TaNi3Ga2 (P4/mmm)

TaNi3Ga2 was built from TaNi3Al2 (P4/mmm) by replacing Al by Ga.

Structure relaxed by r2SCAN in the program VASP. Relaxed separately: the machine-learned potential PET-OMat-S.

Computing times, on virtual CPUs of a shared Intel Xeon server
Method | k-points | One run
r2SCAN (VASP) | 14×14×4 | not given
r2SCAN (GPAW) | 14×14×4 | 3.8 min on 8 CPUs
r2SCAN-L (VASP) | 14×14×4 | not given
PET-OMat-S | n/a | under 1 s on 1 CPU
One run is the wall time to compute the 6-atom cell from scratch, at fixed geometry with those k-points, plus any analysis of its bands, orbitals and charges, which differs between methods.

The properties listed below are for a state with no moment on Ni. The density of states is a broadened average over interpolated bands, and can be 20% or more from the value at the Fermi level itself. The k-mesh alone can make changes of about 3% in the density of states, so its trend here is hardly resolved.

The crystal is tetragonal (P4/mmm). Its primitive cell in POSCAR format:
TaNi3Ga2
1.0
2.8611 0 0
0 2.8611 0
0 0 9.244
Ga Ni Ta
2 3 1
Direct
0 0 0.3422
0 0 0.6578
0.5 0.5 0.5
0.5 0.5 0.1939
0.5 0.5 0.8061
0 0 0

At 0 K, PET-OMat-S finds no imaginary vibration in a supercell of 24 atoms.

Property | Method and value
Formation energy (eV/atom) | r2SCAN gives −0.326, PET-OMat-S gives −0.315
Volume per atom (Å³) | r2SCAN gives 12.61, PET-OMat-S gives 12.96
Bulk modulus (GPa) | PET-OMat-S gives 170
Density of states within 0.4 eV of E_F (states/eV per atom) | r2SCAN gives 0.66

It has no band gap in r2SCAN, and the states at the Fermi level are mainly Ni d and Ta d.